Relaxed structures: CaMg2AsBi

In CaMg2AsBi, every Mg atom was replaced by Zn, Cd, Sn or Pb. Each began in the structure of CaMg2AsBi, and the atoms and the lattice relaxed within its symmetry.

CaMg2AsBi (P3m1), relaxed in PBEsol (GPAW):
{"group": "P3m1", "cell": {"a": 4.533, "c": 7.338}, "sites": [["As", "1b", "1/3", "2/3", 0.2478], ["Bi", "1c", "2/3", "1/3", 0.7636], ["Ca", "1a", 0, 0, 0.0176], ["Mg", "1b", "1/3", "2/3", 0.6156], ["Mg", "1c", "2/3", "1/3", 0.3554]]}

CaCd2AsBi (P3m1), held on the lattice of CaMg2AsBi, relaxed in PBEsol (GPAW):
{"group": "P3m1", "cell": {"a": 4.534, "c": 7.335}, "sites": [["As", "1b", "1/3", "2/3", 0.2331], ["Bi", "1c", "2/3", "1/3", 0.7716], ["Ca", "1a", 0, 0, 0.0247], ["Cd", "1b", "1/3", "2/3", 0.6108], ["Cd", "1c", "2/3", "1/3", 0.3599]]}
